Computed properties of InVCGe (R3m)

The starting structure is that of SiGe (F-43m), with Si replaced by equal parts of In and V and half of the Ge replaced by C in one ordered arrangement.

Method
We optimised the atoms and lattice with plane-wave PBEsol in VASP, keeping the symmetry. We then ran LAK (VASP) on the result. For comparison we relaxed it with the machine-learned potential PET-OMat-S.

Computing times, on virtual CPUs of a shared server
Method | k-points | One run
PBEsol (VASP) | 13×13×13 | 3.7 min on 1 CPU
LAK (VASP) | 13×13×13 | 6.3 min on 2 CPUs
PET-OMat-S | n/a | under 1 s on 1 CPU
One run is the wall time to compute the 4-atom cell from scratch, at fixed geometry with those k-points, plus any analysis of its bands, orbitals and charges, which differs between methods.

A machine-learned potential finds that this structure, once disturbed, distorts and gains at least 50 meV per atom. The formation energy's elemental references include diamond-cubic C. In PBEsol, the conduction edge lies off the points of symmetry and was only roughly located, which at times puts the electron mass 10% or more off.

Structure
data_InVCGe
_symmetry_space_group_name_H-M 'R3m'
_symmetry_Int_Tables_number 160
_cell_length_a 3.743
_cell_length_b 3.743
_cell_length_c 18.372
_cell_angle_alpha 90
_cell_angle_beta 90
_cell_angle_gamma 120
loop_
_atom_site_label
_atom_site_fract_x
_atom_site_fract_y
_atom_site_fract_z
C1 0 0 0.1194
V1 0 0 0.0215
Ge1 0 0 0.6274
In1 0 0 0.4818

Stability
At 0 K, PET-OMat-S finds it unstable, with imaginary vibration in a supercell of 32 atoms (down to 56i cm⁻¹). In PBEsol it is unstable against its elements.

Properties
Property | Method and value
Band gap (eV) | PBEsol gives 0.31, LAK gives 0.56
Formation energy (eV/atom) | PBEsol gives 0.695, PET-OMat-S gives 0.677
Volume per atom (Å³) | PBEsol gives 18.58, PET-OMat-S gives 19.48
Bulk modulus (GPa) | PET-OMat-S gives 71
Harmonic-mean electron mass (m_e) | PBEsol gives 0.854
Harmonic-mean hole mass (m_e) | PBEsol gives 1.27

In PBEsol the gap is indirect; the conduction edge is mainly V d.